Crystal record: SrInP (I41md)

SrInP was built from BaInAs (I41md; itself made from BaGe2 by substitution) by replacing As by P, then replacing Ba by Sr.

Method
PBEsol: plane-wave DFT (VASP), gave the structure
PET-MAD-S 1.6: machine-learned potential, relaxed for itself

Computing times, on virtual CPUs of a shared server
Method | k-points | One run
PBEsol (VASP) | 8×8×8 | 2 min on 1 CPU
PET-MAD-S 1.6 | n/a | under 1 s on 1 CPU
One run is the wall time to compute the 6-atom cell from scratch, at fixed geometry with those k-points, plus any analysis of its bands, orbitals and charges, which differs between methods.

A machine-learned potential finds that this structure, once disturbed, distorts and gains at least 153 meV per atom. The formation energy's elemental references include orthorhombic P.

Structure
data_SrInP
_symmetry_space_group_name_H-M 'I41md'
_symmetry_Int_Tables_number 109
_cell_length_a 4.662
_cell_length_b 4.662
_cell_length_c 14.832
_cell_angle_alpha 90
_cell_angle_beta 90
_cell_angle_gamma 90
loop_
_atom_site_label
_atom_site_fract_x
_atom_site_fract_y
_atom_site_fract_z
P1 0 0 0.8392
In1 0 0 0.6675
Sr1 0 0 0.2433

Properties
Property | PBEsol | PET-MAD-S 1.6
Formation energy (eV/atom) | −0.532 | −0.597
Volume per atom (Å³) | 26.86 | 27.79

It has no band gap in PBEsol.

Stability
At 0 K, PET-MAD-S 1.6 finds it unstable, with imaginary vibration at the zone centre (down to 73i cm⁻¹).